Relaxed structures: AgTeI

Films of AgTeI with (010) faces were cut to different thicknesses. Each has the bulk's composition, and bare surfaces. Indices refer to the conventional cell of the ordered crystal (C2/m). The in-plane lattice was held at the bulk's, and all atoms relaxed.

AgTeI (C2/m), relaxed in PBEsol:
{"group": "C2/m", "cell": {"a": 12.871, "b": 4.198, "c": 8.073, "beta": 122.35}, "sites": [["Ag", "4i", 0.1345, 0, 0.0655], ["I", "4i", 0.0931, 0.5, 0.8053], ["Te", "4i", 0.1584, 0, 0.4148]]}

The (010) surface of AgTeI (C2/m), 4.2 Å film, relaxed in PBEsol:
12
Lattice="10.9379 0 0 -0.8755 8.0258 0 0 0 15.0988" pbc="T T F"
I 0.995 2.586 6.185
I 9.067 5.439 6.185
Te 6.694 1.862 7.204
Te 3.369 6.164 7.204
Ag 3.639 3.572 7.38
Ag 6.423 4.454 7.38
Ag 1.392 0.441 7.719
Ag 8.671 7.585 7.719
Te 9.275 2.151 7.895
Te 0.787 5.875 7.895
I 4.036 1.426 8.914
I 6.026 6.599 8.914

The (010) surface of AgTeI (C2/m), 6.3 Å film, relaxed in PBEsol:
18
Lattice="10.9379 0 0 -0.8755 8.0258 0 0 0 17.1976" pbc="T T F"
I 0.495 1.868 6.236
I 9.567 6.158 6.236
Te 7.097 1.941 6.538
Te 2.965 6.085 6.538
Ag 2.412 3.564 7.045
Ag 7.65 4.461 7.045
Ag 1.738 1.06 8.599
Te 8.919 1.68 8.599
I 4.348 2.179 8.599
I 5.715 5.846 8.599
Te 1.143 6.345 8.599
Ag 8.324 6.966 8.599
Ag 2.412 3.564 10.153
Ag 7.65 4.461 10.153
Te 7.097 1.941 10.659
Te 2.965 6.085 10.659
I 0.495 1.868 10.962
I 9.567 6.158 10.962

The (010) surface of AgTeI (C2/m), 8.4 Å film, relaxed in PBEsol:
24
Lattice="10.9379 0 0 -0.8755 8.0258 0 0 0 19.2964" pbc="T T F"
I 0.519 1.965 6.363
I 9.543 6.061 6.363
Te 7.102 2 6.748
Te 2.96 6.026 6.748
Ag 2.644 3.462 7.139
Ag 7.418 4.564 7.139
I 4.18 1.552 8.41
I 5.882 6.473 8.41
Ag 1.348 0.678 8.744
Te 9.051 1.972 8.659
Te 1.011 6.054 8.659
Ag 8.715 7.347 8.744
Te 6.918 2.041 10.637
Ag 3.683 3.335 10.553
Ag 6.379 4.691 10.553
Te 3.144 5.984 10.637
I 0.851 2.46 10.886
I 9.212 5.565 10.886
Ag 2.387 0.551 12.157
Ag 7.676 7.475 12.157
Te 8.867 2.013 12.548
Te 1.195 6.013 12.548
I 4.512 2.048 12.934
I 5.55 5.978 12.934
